Relaxed structures: SnO2

In SnO2, one Sn atom in 8 was replaced by Cu or Te. All runs used one cell of 24 atoms, in which the atoms and the lattice relaxed.

Cu substituting for Sn in SnO2 (P42/mnm), 1 in 8, spin-polarized, relaxed in r2SCAN:
{"group": "Immm", "cell": {"a": 6.688, "b": 6.699, "c": 12.662}, "sites": [["Cu", "2a", 0, 0, 0], ["O", "4g", 0, 0.3015, 0], ["O", "4h", 0, 0.3036, 0.5], ["O", "8l", 0, 0.3069, 0.2513], ["O", "8m", 0.1883, 0, 0.1178], ["O", "8m", 0.1937, 0, 0.373], ["Sn", "2c", 0, 0, 0.5], ["Sn", "4i", 0, 0, 0.2461], ["Sn", "4j", 0, 0.5, 0.1242], ["Sn", "4j", 0, 0.5, 0.3772]]}

Cu substituting for Sn in SnO2 (P42/mnm), 1 in 8, spin-polarized, relaxed in PBEsol:
{"group": "Immm", "cell": {"a": 6.703, "b": 6.748, "c": 12.657}, "sites": [["Cu", "2a", 0, 0, 0], ["O", "4g", 0, 0.3051, 0], ["O", "4h", 0, 0.3036, 0.5], ["O", "8l", 0, 0.3074, 0.2516], ["O", "8m", 0.1861, 0, 0.116], ["O", "8m", 0.1929, 0, 0.3724], ["Sn", "2c", 0, 0, 0.5], ["Sn", "4i", 0, 0, 0.2459], ["Sn", "4j", 0, 0.5, 0.124], ["Sn", "4j", 0, 0.5, 0.3774]]}

Cu substituting for Sn in SnO2 (P42/mnm), 1 in 8, spin-polarized, relaxed in r2SCAN+rVV10:
{"group": "Immm", "cell": {"a": 6.666, "b": 6.676, "c": 12.652}, "sites": [["Cu", "2a", 0, 0, 0], ["O", "4g", 0, 0.3008, 0], ["O", "4h", 0, 0.3035, 0.5], ["O", "8l", 0, 0.3068, 0.2513], ["O", "8m", 0.1885, 0, 0.1177], ["O", "8m", 0.1938, 0, 0.373], ["Sn", "2c", 0, 0, 0.5], ["Sn", "4i", 0, 0, 0.2461], ["Sn", "4j", 0, 0.5, 0.124], ["Sn", "4j", 0, 0.5, 0.3772]]}

Te substituting for Sn in SnO2 (P42/mnm), 1 in 8, relaxed in r2SCAN:
{"group": "Immm", "cell": {"a": 6.768, "b": 6.789, "c": 12.938}, "sites": [["O", "4g", 0, 0.3119, 0], ["O", "4h", 0, 0.3077, 0.5], ["O", "8l", 0, 0.3056, 0.2496], ["O", "8m", 0.1939, 0, 0.3764], ["O", "8m", 0.1965, 0, 0.1312], ["Sn", "2c", 0, 0, 0.5], ["Sn", "4i", 0, 0, 0.2535], ["Sn", "4j", 0, 0.5, 0.1262], ["Sn", "4j", 0, 0.5, 0.374], ["Te", "2a", 0, 0, 0]]}

Te substituting for Sn in SnO2 (P42/mnm), 1 in 8, relaxed in PBEsol:
{"group": "Immm", "cell": {"a": 6.783, "b": 6.801, "c": 12.972}, "sites": [["O", "4g", 0, 0.3115, 0], ["O", "4h", 0, 0.3079, 0.5], ["O", "8l", 0, 0.3059, 0.2496], ["O", "8m", 0.1936, 0, 0.3764], ["O", "8m", 0.1957, 0, 0.1303], ["Sn", "2c", 0, 0, 0.5], ["Sn", "4i", 0, 0, 0.2534], ["Sn", "4j", 0, 0.5, 0.1262], ["Sn", "4j", 0, 0.5, 0.3741], ["Te", "2a", 0, 0, 0]]}

Te substituting for Sn in SnO2 (P42/mnm), 1 in 8, relaxed in r2SCAN+rVV10:
{"group": "Immm", "cell": {"a": 6.746, "b": 6.767, "c": 12.929}, "sites": [["O", "4g", 0, 0.3118, 0], ["O", "4h", 0, 0.3075, 0.5], ["O", "8l", 0, 0.3054, 0.2496], ["O", "8m", 0.1941, 0, 0.3765], ["O", "8m", 0.1966, 0, 0.1313], ["Sn", "2c", 0, 0, 0.5], ["Sn", "4i", 0, 0, 0.2535], ["Sn", "4j", 0, 0.5, 0.1263], ["Sn", "4j", 0, 0.5, 0.374], ["Te", "2a", 0, 0, 0]]}
